Tetragonal Ti2MnAu9 from first principles

Ti2MnAu9 was derived from Nb2MnPt9 (P4/mmm) by replacing Pt by Au, then replacing Nb by Ti.

The geometry is from PBEsol (420 eV cutoff) under symmetry constraints. Values from the machine-learned potential PET-OMat-S and r2SCAN follow a separate relaxation.

Computing times, on virtual CPUs of a shared AMD EPYC server
Method | k-points | One run
PBEsol | 7×7×3 | 64 s on 1 CPU
r2SCAN | 7×7×3 | 70 s on 1 CPU
PET-OMat-S | n/a | under 1 s on 1 CPU
PBEsol+DMFT (w2dynamics) | 8×8×4 | not given
One run is the wall time to compute the 12-atom cell from scratch, at fixed geometry with those k-points, plus any analysis of its bands, orbitals and charges, which differs between methods. DMFT's k-points and times are for primitive cells, which can have fewer atoms, and one run covers its bands and all the iterations of its loop.

PBEsol: This metal's shear constants change too much with the k-mesh or smearing to give. The formation energy's elemental references include antiferromagnetic fcc Mn. Bulk Ti2MnAu9 was computed with parallel spins. At its relaxed geometry under PBEsol, the lower of two antiparallel starts ends within 15 meV per magnetic atom, so the true order is left open.

Property | Method and value
Formation energy (eV/atom) | PBEsol gives −0.087, PET-OMat-S gives −0.115, r2SCAN gives −0.166
Spin moment per atom (μB) | PBEsol gives 0.63, r2SCAN gives 0.67
Volume per atom (Å³) | PBEsol gives 16.79, PET-OMat-S gives 17.64, r2SCAN gives 17.35
Bulk modulus (GPa) | PBEsol gives 158, PET-OMat-S gives 116, r2SCAN gives 141

It has no band gap in PBEsol. Dynamical mean-field theory (PBEsol+DMFT in w2dynamics; U = 6 eV and J = 0.76 eV on Mn d; U = 3.7 eV and J = 0.57 eV on Ti d) describes the paramagnet at 600 K. Such results depend on U and J. The paramagnet is a metal whose carriers scatter strongly off the large moments of Mn, so no mass enhancement is given. It has unscreened d moments of up to 3.8 μB.

At 0 K, PBEsol finds no imaginary vibration at the zone centre, though r2SCAN finds it unstable, with imaginary vibration at the zone centre (down to 25i cm⁻¹).

{"space_group": "P4/mmm (No. 123)", "abc_angstrom": [4.047, 4.047, 12.306], "angles": [90, 90, 90], "sites": [["Mn", "1a", 0, 0, 0], ["Ti", "2g", 0, 0, 0.3304], ["Au", "1c", 0.5, 0.5, 0], ["Au", "2e", 0, 0.5, 0.5], ["Au", "2h", 0.5, 0.5, 0.3324], ["Au", "4i", 0, 0.5, 0.1659]]}